Relaxed structures: NaBiTe2

In NaBiTe2, every Te atom was replaced by S or Se. Each began in the structure of NaBiTe2, and the atoms and the lattice relaxed within its symmetry.

NaBiTe2 (P4/mmm), unstable to distortion according to a learned potential, relaxed in PBE (GPAW):
{"group": "P4/mmm", "cell": {"a": 4.549, "c": 6.236}, "sites": [["Bi", "1d", 0.5, 0.5, 0.5], ["Na", "1a", 0, 0, 0], ["Te", "1b", 0, 0, 0.5], ["Te", "1c", 0.5, 0.5, 0]]}

NaBiS2 (P4/mmm), unstable to distortion according to a learned potential, relaxed in PBE (GPAW):
{"group": "P4/mmm", "cell": {"a": 4.094, "c": 5.559}, "sites": [["Bi", "1d", 0.5, 0.5, 0.5], ["Na", "1a", 0, 0, 0], ["S", "1b", 0, 0, 0.5], ["S", "1c", 0.5, 0.5, 0]]}

NaBiSe2 (P4/mmm), unstable to distortion according to a learned potential, relaxed in PBE (GPAW):
{"group": "P4/mmm", "cell": {"a": 4.268, "c": 5.803}, "sites": [["Bi", "1d", 0.5, 0.5, 0.5], ["Na", "1a", 0, 0, 0], ["Se", "1b", 0, 0, 0.5], ["Se", "1c", 0.5, 0.5, 0]]}
